Relaxed structures: Ti2NbGe2

Films of Ti2NbGe2 with (100) faces were cut to different thicknesses. Each has the bulk's composition, and bare surfaces. Indices refer to the conventional cell of the ordered crystal (P4/mbm). The in-plane lattice was held at the bulk's, and all atoms relaxed.

Ti2NbGe2 (P4/mbm), relaxed in PBEsol (our DFT code):
{"group": "P4/mbm", "cell": {"a": 6.785, "c": 3.429}, "sites": [["Ge", "4h", 0.1311, 0.3689, 0.5], ["Nb", "2b", 0, 0, 0.5], ["Ti", "4g", 0.1707, 0.6707, 0]]}

Ti2NbGe2 (P4/mbm), relaxed in BEEF-vdW (VASP):
{"group": "P4/mbm", "cell": {"a": 6.862, "c": 3.472}, "sites": [["Ge", "4h", 0.1312, 0.3688, 0.5], ["Nb", "2b", 0, 0, 0.5], ["Ti", "4g", 0.1705, 0.6705, 0]]}

Ti2NbGe2 (P4/mbm), relaxed in r2SCAN+D3(BJ) (our DFT code):
{"group": "P4/mbm", "cell": {"a": 6.785, "c": 3.447}, "sites": [["Ge", "4h", 0.1305, 0.3695, 0.5], ["Nb", "2b", 0, 0, 0.5], ["Ti", "4g", 0.171, 0.671, 0]]}

The (100) surface of Ti2NbGe2 (P4/mbm), 6.8 Å film, relaxed in r2SCAN (our DFT code):
10
Lattice="6.8171 0 0 0 3.4765 0 0 0 18.7093" pbc="T T F"
Ge 2.53 1.738 6.639
Ti 4.674 0 6.709
Nb 6.813 1.738 7.611
Ge 4.243 1.738 8.575
Ti 2.19 0 8.791
Ti 5.599 0 9.918
Ge 0.835 1.738 10.134
Nb 3.405 1.738 11.098
Ti 1.266 0 12
Ge 5.939 1.738 12.07

The (100) surface of Ti2NbGe2 (P4/mbm), 6.8 Å film, relaxed in PBEsol (our DFT code):
10
Lattice="6.7853 0 0 0 3.4291 0 0 0 18.7093" pbc="T T F"
Ge 2.513 1.715 6.631
Ti 4.683 0 6.717
Nb 6.777 1.715 7.633
Ge 4.215 1.715 8.571
Ti 2.168 0 8.786
Ti 5.561 0 9.923
Ge 0.823 1.715 10.138
Nb 3.384 1.715 11.076
Ti 1.29 0 11.992
Ge 5.905 1.715 12.078

The (100) surface of Ti2NbGe2 (P4/mbm), 6.8 Å film, relaxed in BEEF-vdW (VASP):
10
Lattice="6.8623 0 0 0 3.4722 0 0 0 18.7093" pbc="T T F"
Ge 2.535 1.736 6.572
Ti 4.741 0 6.686
Nb 6.858 1.736 7.617
Ge 4.258 1.736 8.556
Ti 2.194 0 8.786
Ti 5.625 0 9.923
Ge 0.827 1.736 10.153
Nb 3.427 1.736 11.092
Ti 1.31 0 12.023
Ge 5.966 1.736 12.137

The (100) surface of Ti2NbGe2 (P4/mbm), 6.8 Å film, relaxed in r2SCAN+D3(BJ) (our DFT code):
10
Lattice="6.7855 0 0 0 3.4469 0 0 0 18.7093" pbc="T T F"
Ge 2.517 1.723 6.631
Ti 4.662 0 6.703
Nb 6.785 1.723 7.615
Ge 4.22 1.723 8.571
Ti 2.173 0 8.785
Ti 5.565 0 9.924
Ge 0.827 1.723 10.139
Nb 3.392 1.723 11.095
Ti 1.27 0 12.006
Ge 5.91 1.723 12.079

The (100) surface of Ti2NbGe2 (P4/mbm), 10.2 Å film, relaxed in r2SCAN (our DFT code):
15
Lattice="6.8171 0 0 0 3.4765 0 0 0 22.102" pbc="T T F"
Ge 2.593 1.738 6.611
Ti 4.766 0 6.69
Nb 0.064 1.738 7.607
Ge 4.304 1.738 8.532
Ti 2.252 0 8.801
Ti 5.629 0 9.913
Ge 0.878 1.738 10.134
Nb 3.409 1.738 11.051
Ge 5.939 1.738 11.968
Ti 1.188 0 12.189
Ti 4.565 0 13.301
Ge 2.513 1.738 13.571
Nb 6.753 1.738 14.495
Ti 2.052 0 15.412
Ge 4.224 1.738 15.491

The (100) surface of Ti2NbGe2 (P4/mbm), 10.2 Å film, relaxed in PBEsol (our DFT code):
15
Lattice="6.7853 0 0 0 3.4291 0 0 0 22.102" pbc="T T F"
Ge 2.585 1.715 6.609
Ti 4.784 0 6.706
Nb 0.067 1.715 7.634
Ge 4.283 1.715 8.541
Ti 2.24 0 8.803
Ti 5.602 0 9.921
Ge 0.879 1.715 10.14
Nb 3.393 1.715 11.051
Ge 5.907 1.715 11.962
Ti 1.183 0 12.181
Ti 4.545 0 13.299
Ge 2.502 1.715 13.561
Nb 6.718 1.715 14.469
Ti 2.001 0 15.396
Ge 4.201 1.715 15.493

The (100) surface of Ti2NbGe2 (P4/mbm), 10.2 Å film, relaxed in BEEF-vdW (VASP):
15
Lattice="6.8623 0 0 0 3.4722 0 0 0 22.102" pbc="T T F"
Ge 2.605 1.736 6.531
Ti 4.842 0 6.655
Nb 0.069 1.736 7.596
Ge 4.326 1.736 8.507
Ti 2.269 0 8.782
Ti 5.666 0 9.904
Ge 0.89 1.736 10.131
Nb 3.431 1.736 11.051
Ge 5.972 1.736 11.971
Ti 1.196 0 12.198
Ti 4.593 0 13.32
Ge 2.536 1.736 13.595
Nb 6.794 1.736 14.506
Ti 2.02 0 15.447
Ge 4.257 1.736 15.571

The (100) surface of Ti2NbGe2 (P4/mbm), 10.2 Å film, relaxed in r2SCAN+D3(BJ) (our DFT code):
15
Lattice="6.7855 0 0 0 3.4469 0 0 0 22.102" pbc="T T F"
Ge 2.578 1.723 6.608
Ti 4.753 0 6.689
Nb 0.066 1.723 7.614
Ge 4.281 1.723 8.533
Ti 2.239 0 8.805
Ti 5.599 0 9.92
Ge 0.872 1.723 10.137
Nb 3.393 1.723 11.051
Ge 5.914 1.723 11.965
Ti 1.187 0 12.183
Ti 4.546 0 13.297
Ge 2.505 1.723 13.569
Nb 6.72 1.723 14.488
Ti 2.032 0 15.413
Ge 4.208 1.723 15.494

The (100) surface of Ti2NbGe2 (P4/mbm), 13.6 Å film, relaxed in r2SCAN (our DFT code):
20
Lattice="6.8171 0 0 0 3.4765 0 0 0 25.4948" pbc="T T F"
Ge 2.553 1.738 6.597
Ti 4.731 0 6.675
Nb 0.03 1.738 7.6
Ge 4.267 1.738 8.518
Ti 2.22 0 8.793
Ti 5.596 0 9.896
Ge 0.852 1.738 10.125
Nb 3.382 1.738 11.042
Ge 5.901 1.738 11.937
Ti 1.145 0 12.187
Ti 4.554 0 13.308
Ge 2.492 1.738 13.558
Nb 6.791 1.738 14.453
Ge 4.261 1.738 15.369
Ti 2.188 0 15.599
Ti 5.629 0 16.702
Ge 0.858 1.738 16.977
Nb 3.438 1.738 17.894
Ti 1.322 0 18.82
Ge 5.961 1.738 18.898

The (100) surface of Ti2NbGe2 (P4/mbm), 13.6 Å film, relaxed in PBEsol (our DFT code):
20
Lattice="6.7853 0 0 0 3.4291 0 0 0 25.4948" pbc="T T F"
Ge 2.54 1.715 6.606
Ti 4.743 0 6.697
Nb 0.028 1.715 7.636
Ge 4.242 1.715 8.535
Ti 2.205 0 8.803
Ti 5.567 0 9.909
Ge 0.85 1.715 10.139
Nb 3.362 1.715 11.047
Ge 5.865 1.715 11.944
Ti 1.134 0 12.189
Ti 4.526 0 13.306
Ge 2.472 1.715 13.551
Nb 6.754 1.715 14.448
Ge 4.242 1.715 15.355
Ti 2.175 0 15.586
Ti 5.597 0 16.692
Ge 0.849 1.715 16.96
Nb 3.421 1.715 17.859
Ti 1.35 0 18.798
Ge 5.932 1.715 18.889

The (100) surface of Ti2NbGe2 (P4/mbm), 13.6 Å film, relaxed in BEEF-vdW (VASP):
20
Lattice="6.8623 0 0 0 3.4722 0 0 0 25.4948" pbc="T T F"
Ge 2.561 1.736 6.51
Ti 4.8 0 6.629
Nb 0.03 1.736 7.58
Ge 4.287 1.736 8.484
Ti 2.234 0 8.763
Ti 5.631 0 9.875
Ge 0.861 1.736 10.111
Nb 3.401 1.736 11.027
Ge 5.931 1.736 11.936
Ti 1.144 0 12.183
Ti 4.575 0 13.312
Ge 2.5 1.736 13.559
Nb 6.833 1.736 14.468
Ge 4.292 1.736 15.384
Ti 2.2 0 15.619
Ti 5.666 0 16.732
Ge 0.855 1.736 17.011
Nb 3.461 1.736 17.915
Ti 1.369 0 18.866
Ge 5.992 1.736 18.985

The (100) surface of Ti2NbGe2 (P4/mbm), 13.6 Å film, relaxed in r2SCAN+D3(BJ) (our DFT code):
20
Lattice="6.7855 0 0 0 3.4469 0 0 0 25.4948" pbc="T T F"
Ge 2.538 1.723 6.603
Ti 4.717 0 6.68
Nb 0.032 1.723 7.614
Ge 4.244 1.723 8.526
Ti 2.209 0 8.804
Ti 5.567 0 9.908
Ge 0.846 1.723 10.136
Nb 3.366 1.723 11.046
Ge 5.875 1.723 11.94
Ti 1.141 0 12.188
Ti 4.534 0 13.307
Ge 2.482 1.723 13.555
Nb 6.759 1.723 14.449
Ge 4.239 1.723 15.359
Ti 2.174 0 15.587
Ti 5.601 0 16.69
Ge 0.851 1.723 16.968
Nb 3.424 1.723 17.881
Ti 1.324 0 18.815
Ge 5.93 1.723 18.892
